Relaxed structures: MgPb2SSe2

In MgPb2SSe2, every Pb atom was replaced by Zn, Cd or Sn. Each began in the structure of MgPb2SSe2, and the atoms and the lattice relaxed within its symmetry.

MgPb2SSe2 (P-3m1), relaxed in LDA (GPAW):
{"group": "P-3m1", "cell": {"a": 4.068, "c": 10.062}, "sites": [["Mg", "1b", 0, 0, 0.5], ["Pb", "2d", "1/3", "2/3", 0.8308], ["S", "1a", 0, 0, 0], ["Se", "2d", "1/3", "2/3", 0.3576]]}

MgZn2SSe2 (P-3m1), unstable to distortion according to a learned potential, relaxed in LDA (GPAW):
{"group": "P-3m1", "cell": {"a": 3.666, "c": 9.011}, "sites": [["Mg", "1b", 0, 0, 0.5], ["S", "1a", 0, 0, 0], ["Se", "2d", "1/3", "2/3", 0.3196], ["Zn", "2d", "1/3", "2/3", 0.8454]]}

MgZn2SSe2 (P-3m1), unstable to distortion according to a learned potential, relaxed in r2SCAN (VASP):
{"group": "P-3m1", "cell": {"a": 3.738, "c": 9.144}, "sites": [["Mg", "1b", 0, 0, 0.5], ["S", "1a", 0, 0, 0], ["Se", "2d", "1/3", "2/3", 0.3225], ["Zn", "2d", "1/3", "2/3", 0.8437]]}

MgSn2SSe2 (P-3m1), relaxed in LDA (GPAW):
{"group": "P-3m1", "cell": {"a": 4.026, "c": 9.822}, "sites": [["Mg", "1b", 0, 0, 0.5], ["S", "1a", 0, 0, 0], ["Se", "2d", "1/3", "2/3", 0.3518], ["Sn", "2d", "1/3", "2/3", 0.8345]]}

MgCd2SSe2 (P-3m1), held on the lattice of MgPb2SSe2, relaxed in PBE (VASP):
{"group": "P-3m1", "cell": {"a": 4.171, "c": 10.343}, "sites": [["Cd", "2d", "1/3", "2/3", 0.8379], ["Mg", "1b", 0, 0, 0.5], ["S", "1a", 0, 0, 0], ["Se", "2d", "1/3", "2/3", 0.3373]]}

MgCd2SSe2 (P-3m1), held on the lattice of MgPb2SSe2, relaxed in LDA (GPAW):
{"group": "P-3m1", "cell": {"a": 4.068, "c": 10.063}, "sites": [["Cd", "2d", "1/3", "2/3", 0.8396], ["Mg", "1b", 0, 0, 0.5], ["S", "1a", 0, 0, 0], ["Se", "2d", "1/3", "2/3", 0.3324]]}

MgCd2SSe2 (P-3m1), held on the lattice of MgPb2SSe2, relaxed in r2SCAN (VASP):
{"group": "P-3m1", "cell": {"a": 4.14, "c": 10.309}, "sites": [["Cd", "2d", "1/3", "2/3", 0.8381], ["Mg", "1b", 0, 0, 0.5], ["S", "1a", 0, 0, 0], ["Se", "2d", "1/3", "2/3", 0.3365]]}
